Relaxed structures: LiNbO2

In LiNbO2, one O atom in 16 was replaced by As, Se or Br. All runs used one cell of 32 atoms, in which the atoms and the lattice relaxed.

LiNbO2 (P63/mmc), relaxed in r2SCAN+rVV10:
{"group": "P6_3/mmc", "cell": {"a": 2.897, "c": 10.382}, "sites": [["Li", "2a", 0, 0, 0], ["Nb", "2d", "1/3", "2/3", 0.75], ["O", "4f", "1/3", "2/3", 0.1225]]}

As substituting for O in LiNbO2 (P63/mmc), 1 in 16, relaxed in r2SCAN (doubtful):
{"group": "P3m1", "cell": {"a": 5.902, "c": 11.193}, "sites": [["As", "1a", 0, 0, 0.6089], ["Li", "1b", "1/3", "2/3", 0.0022], ["Li", "1b", "1/3", "2/3", 0.5607], ["Li", "3d", 0.3312, 0.1656, 0.4525], ["Li", "3d", 0.3366, 0.1683, 0.9999], ["Nb", "1a", 0, 0, 0.234], ["Nb", "1c", "2/3", "1/3", 0.7681], ["Nb", "3d", 0.0019, 0.5009, 0.2365], ["Nb", "3d", 0.1693, 0.3386, 0.774], ["O", "1a", 0, 0, 0.8889], ["O", "1c", "2/3", "1/3", 0.1216], ["O", "1c", "2/3", "1/3", 0.3592], ["O", "3d", 0.0076, 0.5038, 0.6618], ["O", "3d", 0.1657, 0.3314, 0.352], ["O", "3d", 0.1675, 0.3351, 0.119], ["O", "3d", 0.5053, 0.0105, 0.8899]]}

As substituting for O in LiNbO2 (P63/mmc), 1 in 16, relaxed in PBEsol:
{"group": "P3m1", "cell": {"a": 5.876, "c": 11.154}, "sites": [["As", "1a", 0, 0, 0.6085], ["Li", "1b", "1/3", "2/3", 0.0016], ["Li", "1b", "1/3", "2/3", 0.562], ["Li", "3d", 0.3314, 0.1657, 0.4524], ["Li", "3d", 0.3361, 0.1681, 0.9996], ["Nb", "1a", 0, 0, 0.234], ["Nb", "1c", "2/3", "1/3", 0.7684], ["Nb", "3d", 0.0018, 0.5009, 0.2363], ["Nb", "3d", 0.1692, 0.3384, 0.7744], ["O", "1a", 0, 0, 0.8888], ["O", "1c", "2/3", "1/3", 0.1219], ["O", "1c", "2/3", "1/3", 0.3581], ["O", "3d", 0.0069, 0.5034, 0.6622], ["O", "3d", 0.1659, 0.3318, 0.3514], ["O", "3d", 0.1675, 0.3351, 0.1193], ["O", "3d", 0.5052, 0.0103, 0.8899]]}

As substituting for O in LiNbO2 (P63/mmc), 1 in 16, relaxed in r2SCAN+rVV10:
{"group": "P3m1", "cell": {"a": 5.898, "c": 10.857}, "sites": [["As", "1a", 0, 0, 0.6048], ["Li", "1b", "1/3", "2/3", 0.0013], ["Li", "1b", "1/3", "2/3", 0.5347], ["Li", "3d", 0.3353, 0.1676, 0.9997], ["Li", "3d", 0.3523, 0.1761, 0.4679], ["Nb", "1a", 0, 0, 0.2407], ["Nb", "1c", "2/3", "1/3", 0.762], ["Nb", "3d", 0.0024, 0.5012, 0.2408], ["Nb", "3d", 0.1698, 0.3395, 0.7679], ["O", "1a", 0, 0, 0.8864], ["O", "1c", "2/3", "1/3", 0.1228], ["O", "1c", "2/3", "1/3", 0.3662], ["O", "3d", 0.0054, 0.5027, 0.6495], ["O", "3d", 0.167, 0.3341, 0.1205], ["O", "3d", 0.1681, 0.3362, 0.3606], ["O", "3d", 0.5052, 0.0104, 0.8868]]}

Se substituting for O in LiNbO2 (P63/mmc), 1 in 16, relaxed in r2SCAN:
{"group": "P3m1", "cell": {"a": 5.886, "c": 10.802}, "sites": [["Li", "1b", "1/3", "2/3", 0.002], ["Li", "1b", "1/3", "2/3", 0.5212], ["Li", "3d", 0.3339, 0.167, 0.9999], ["Li", "3d", 0.3691, 0.1845, 0.4772], ["Nb", "1a", 0, 0, 0.2447], ["Nb", "1c", "2/3", "1/3", 0.7593], ["Nb", "3d", 0.0024, 0.5012, 0.2436], ["Nb", "3d", 0.1703, 0.3407, 0.764], ["O", "1a", 0, 0, 0.8843], ["O", "1c", "2/3", "1/3", 0.1244], ["O", "1c", "2/3", "1/3", 0.3694], ["O", "3d", 0.0045, 0.5022, 0.6406], ["O", "3d", 0.1667, 0.3334, 0.1227], ["O", "3d", 0.1688, 0.3376, 0.3651], ["O", "3d", 0.5028, 0.0055, 0.8855], ["Se", "1a", 0, 0, 0.599]]}

Se substituting for O in LiNbO2 (P63/mmc), 1 in 16, relaxed in PBEsol:
{"group": "P3m1", "cell": {"a": 5.859, "c": 10.755}, "sites": [["Li", "1b", "1/3", "2/3", 0.0019], ["Li", "1b", "1/3", "2/3", 0.5224], ["Li", "3d", 0.3339, 0.167, 0.9999], ["Li", "3d", 0.3696, 0.1848, 0.477], ["Nb", "1a", 0, 0, 0.2448], ["Nb", "1c", "2/3", "1/3", 0.7594], ["Nb", "3d", 0.0022, 0.5011, 0.2437], ["Nb", "3d", 0.1703, 0.3406, 0.7641], ["O", "1a", 0, 0, 0.8839], ["O", "1c", "2/3", "1/3", 0.1244], ["O", "1c", "2/3", "1/3", 0.3685], ["O", "3d", 0.0041, 0.502, 0.6406], ["O", "3d", 0.1666, 0.3332, 0.123], ["O", "3d", 0.1686, 0.3373, 0.3651], ["O", "3d", 0.5029, 0.0058, 0.8853], ["Se", "1a", 0, 0, 0.5987]]}

Se substituting for O in LiNbO2 (P63/mmc), 1 in 16, relaxed in r2SCAN+rVV10:
{"group": "P3m1", "cell": {"a": 5.874, "c": 10.699}, "sites": [["Li", "1b", "1/3", "2/3", 0.0021], ["Li", "1b", "1/3", "2/3", 0.5138], ["Li", "3d", 0.3334, 0.1667, 0.0004], ["Li", "3d", 0.3769, 0.1885, 0.4828], ["Nb", "1a", 0, 0, 0.2458], ["Nb", "1c", "2/3", "1/3", 0.7586], ["Nb", "3d", 0.0023, 0.5012, 0.2441], ["Nb", "3d", 0.1703, 0.3406, 0.7627], ["O", "1a", 0, 0, 0.884], ["O", "1c", "2/3", "1/3", 0.1236], ["O", "1c", "2/3", "1/3", 0.3707], ["O", "3d", 0.0027, 0.5013, 0.6375], ["O", "3d", 0.1665, 0.333, 0.1221], ["O", "3d", 0.1695, 0.339, 0.3667], ["O", "3d", 0.5026, 0.0053, 0.8852], ["Se", "1a", 0, 0, 0.5969]]}

Se substituting for O in LiNbO2 (P63/mmc), 1 in 16, relaxed in HSE06:
{"group": "P3m1", "cell": {"a": 5.85, "c": 11.002}, "sites": [["Li", "1b", "1/3", "2/3", 0.0017], ["Li", "1b", "1/3", "2/3", 0.5488], ["Li", "3d", 0.3354, 0.1677, 0.999], ["Li", "3d", 0.3468, 0.1734, 0.4606], ["Nb", "1a", 0, 0, 0.2393], ["Nb", "1c", "2/3", "1/3", 0.764], ["Nb", "3d", 0.0021, 0.501, 0.2404], ["Nb", "3d", 0.1699, 0.3398, 0.7695], ["O", "1a", 0, 0, 0.8867], ["O", "1c", "2/3", "1/3", 0.1244], ["O", "1c", "2/3", "1/3", 0.3638], ["O", "3d", 0.0083, 0.5042, 0.6513], ["O", "3d", 0.1664, 0.3329, 0.3583], ["O", "3d", 0.1672, 0.3344, 0.1224], ["O", "3d", 0.503, 0.0061, 0.8879], ["Se", "1a", 0, 0, 0.6031]]}

Br substituting for O in LiNbO2 (P63/mmc), 1 in 16, relaxed in r2SCAN:
{"group": "P3m1", "cell": {"a": 5.809, "c": 13.681}, "sites": [["Br", "1a", 0, 0, 0.5236], ["Li", "1b", "1/3", "2/3", 0.0122], ["Li", "1b", "1/3", "2/3", 0.6512], ["Li", "3d", 0.3153, 0.1576, 0.3809], ["Li", "3d", 0.336, 0.168, 0.0105], ["Nb", "1a", 0, 0, 0.2022], ["Nb", "1c", "2/3", "1/3", 0.8192], ["Nb", "3d", 0.0013, 0.5007, 0.2062], ["Nb", "3d", 0.1665, 0.333, 0.8242], ["O", "1a", 0, 0, 0.9223], ["O", "1c", "2/3", "1/3", 0.1111], ["O", "1c", "2/3", "1/3", 0.3091], ["O", "3d", 0.013, 0.5065, 0.7308], ["O", "3d", 0.1633, 0.3266, 0.3007], ["O", "3d", 0.1681, 0.3362, 0.1088], ["O", "3d", 0.5024, 0.0047, 0.9209]]}

Br substituting for O in LiNbO2 (P63/mmc), 1 in 16, relaxed in PBEsol:
{"group": "P3m1", "cell": {"a": 5.786, "c": 13.681}, "sites": [["Br", "1a", 0, 0, 0.5214], ["Li", "1b", "1/3", "2/3", 0.0125], ["Li", "1b", "1/3", "2/3", 0.6534], ["Li", "3d", 0.3149, 0.1574, 0.3795], ["Li", "3d", 0.3356, 0.1678, 0.0108], ["Nb", "1a", 0, 0, 0.2017], ["Nb", "1c", "2/3", "1/3", 0.8205], ["Nb", "3d", 0.0013, 0.5006, 0.2056], ["Nb", "3d", 0.1668, 0.3336, 0.8253], ["O", "1a", 0, 0, 0.9222], ["O", "1c", "2/3", "1/3", 0.111], ["O", "1c", "2/3", "1/3", 0.3075], ["O", "3d", 0.0118, 0.5059, 0.7322], ["O", "3d", 0.1638, 0.3276, 0.2996], ["O", "3d", 0.1681, 0.3363, 0.1087], ["O", "3d", 0.5021, 0.0042, 0.9215]]}

Br substituting for O in LiNbO2 (P63/mmc), 1 in 16, relaxed in r2SCAN+rVV10:
{"group": "P3m1", "cell": {"a": 5.795, "c": 13.132}, "sites": [["Br", "1a", 0, 0, 0.54], ["Li", "1b", "1/3", "2/3", 0.01], ["Li", "1b", "1/3", "2/3", 0.6356], ["Li", "3d", 0.317, 0.1585, 0.3931], ["Li", "3d", 0.336, 0.168, 0.0086], ["Nb", "1a", 0, 0, 0.2075], ["Nb", "1c", "2/3", "1/3", 0.8102], ["Nb", "3d", 0.0014, 0.5007, 0.2115], ["Nb", "3d", 0.1662, 0.3324, 0.8153], ["O", "1a", 0, 0, 0.9179], ["O", "1c", "2/3", "1/3", 0.1124], ["O", "1c", "2/3", "1/3", 0.3186], ["O", "3d", 0.0126, 0.5063, 0.7177], ["O", "3d", 0.1636, 0.3273, 0.3101], ["O", "3d", 0.168, 0.3361, 0.1101], ["O", "3d", 0.5022, 0.0043, 0.9162]]}
